LiAg2TlSe2 (P-3m1)

This crystal was built from NaAg2TlSe2 (P-3m1) by replacing Na by Li.

Method
PBEsol: plane-wave DFT (VASP), gave the structure
HSE06: hybrid DFT (VASP), relaxed for itself
PET-OMat-S: machine-learned potential, relaxed for itself
r2SCAN: meta-GGA DFT (VASP), relaxed for itself

Computing times, on virtual CPUs of a shared Intel Xeon server
Method | k-points | One run
PBEsol (VASP) | 7×7×3 | 40 s on 1 CPU
r2SCAN (VASP) | 7×7×3 | 2.1 min on 1 CPU
TPSSh (VASP) | 4×4×2 | 7.2 min on 12 CPUs
HSE06 (VASP) | 4×4×2 | 2.5 min on 8 CPUs
PET-OMat-S | n/a | under 1 s on 1 CPU
One run is the wall time to compute the 6-atom cell from scratch, at fixed geometry with those k-points, plus any analysis of its bands, orbitals and charges, which differs between methods. Semilocal runs correct the energies, forces and stresses of TPSSh (VASP) and HSE06 (VASP) for a coarse k-mesh, and a single run's time leaves them out.

A machine-learned potential finds that this structure, once disturbed, distorts and gains at least 21 meV per atom. Spin-orbit coupling is left out of the properties listed below, though the crystal holds Tl. The HSE06 k-mesh is coarse, which can put its gap about 0.1 eV off.

Structure
The crystal is trigonal (P-3m1). Its primitive cell in extended XYZ format, in Å:
6
Lattice="4.4617 0 0 -2.2308 3.8639 0 0 0 7.6018" pbc="T T T"
Li 0 0 0
Se 0 2.576 5.921
Se 2.231 1.288 1.681
Ag 0 2.576 1.29
Ag 2.231 1.288 6.312
Tl 0 0 3.801

Stability
At 0 K, PBEsol finds it unstable against strain.

Properties
Property | PBEsol | HSE06 | PET-OMat-S | r2SCAN
Band gap (eV) | 0.00 | 0.84 | n/a | 0.39
Formation energy (eV/atom) | −0.381 | −0.500 | −0.421 | −0.481
Volume per atom (Å³) | 21.84 | 23.27 | 23.48 | 22.94
Harmonic-mean electron mass (m_e) | n/a | 0.110 | n/a | 0.066
Harmonic-mean hole mass (m_e) | n/a | 0.36 | n/a | n/a
Highest TO phonon at Γ (cm⁻¹) | 211 | n/a | 206 | n/a

It has no band gap in PBEsol. GAM in the program VASP disagrees on the volume per atom, giving 26.55 Å³.